Relaxed structures: GeO2

A uniaxial stress strained GeO2 along [100]. Positive strain is tensile. The atoms and the rest of the lattice relaxed, so that the only stress is the imposed one.

GeO2 (P42/mnm), relaxed in WC (SIESTA):
{"group": "P4_2/mnm", "cell": {"a": 4.456, "c": 2.929}, "sites": [["Ge", "2a", 0, 0, 0], ["O", "4f", 0.1935, 0.8065, 0.5]]}

GeO2 (P42/mnm), -1.6% uniaxial strain along [100], relaxed in PBE (Quantum ESPRESSO):
{"group": "Pnnm", "cell": {"a": 4.417, "b": 4.522, "c": 2.913}, "sites": [["Ge", "2a", 0, 0, 0], ["O", "4g", 0.1984, 0.8118, 0.5]]}

GeO2 (P42/mnm), -1.6% uniaxial strain along [100], relaxed in WC (SIESTA):
{"group": "Pnnm", "cell": {"a": 4.384, "b": 4.501, "c": 2.932}, "sites": [["Ge", "2a", 0, 0, 0], ["O", "4g", 0.2042, 0.8165, 0.5]]}

GeO2 (P42/mnm), -0.8% uniaxial strain along [100], relaxed in PBE (Quantum ESPRESSO):
{"group": "Pnnm", "cell": {"a": 4.453, "b": 4.505, "c": 2.91}, "sites": [["Ge", "2a", 0, 0, 0], ["O", "4g", 0.1956, 0.8095, 0.5]]}

GeO2 (P42/mnm), -0.8% uniaxial strain along [100], relaxed in WC (SIESTA):
{"group": "Pnnm", "cell": {"a": 4.42, "b": 4.477, "c": 2.932}, "sites": [["Ge", "2a", 0, 0, 0], ["O", "4g", 0.1982, 0.8109, 0.5]]}

GeO2 (P42/mnm), +0.8% uniaxial strain along [100], relaxed in PBE (Quantum ESPRESSO):
{"group": "Pnnm", "cell": {"a": 4.474, "b": 4.525, "c": 2.902}, "sites": [["Ge", "2a", 0, 0, 0], ["O", "4g", 0.1951, 0.8097, 0.5]]}

GeO2 (P42/mnm), +0.8% uniaxial strain along [100], relaxed in WC (SIESTA):
{"group": "Pnnm", "cell": {"a": 4.431, "b": 4.491, "c": 2.926}, "sites": [["Ge", "2a", 0, 0, 0], ["O", "4g", 0.198, 0.8111, 0.5]]}

GeO2 (P42/mnm), +1.6% uniaxial strain along [100], relaxed in PBE (Quantum ESPRESSO):
{"group": "Pnnm", "cell": {"a": 4.459, "b": 4.561, "c": 2.898}, "sites": [["Ge", "2a", 0, 0, 0], ["O", "4g", 0.1973, 0.8123, 0.5]]}

GeO2 (P42/mnm), +1.6% uniaxial strain along [100], relaxed in WC (SIESTA):
{"group": "Pnnm", "cell": {"a": 4.406, "b": 4.527, "c": 2.923}, "sites": [["Ge", "2a", 0, 0, 0], ["O", "4g", 0.2035, 0.8165, 0.5]]}

GeO2 (P42/mnm), +1.6% uniaxial strain along [100], other dimensions held, relaxed in PBE (Quantum ESPRESSO):
{"group": "Pnnm", "cell": {"a": 4.489, "b": 4.561, "c": 2.906}, "sites": [["Ge", "2a", 0, 0, 0], ["O", "4g", 0.1952, 0.8111, 0.5]]}

GeO2 (P42/mnm), +1.6% uniaxial strain along [100], other dimensions held, relaxed in WC (SIESTA):
{"group": "Pnnm", "cell": {"a": 4.456, "b": 4.527, "c": 2.929}, "sites": [["Ge", "2a", 0, 0, 0], ["O", "4g", 0.1977, 0.8119, 0.5]]}
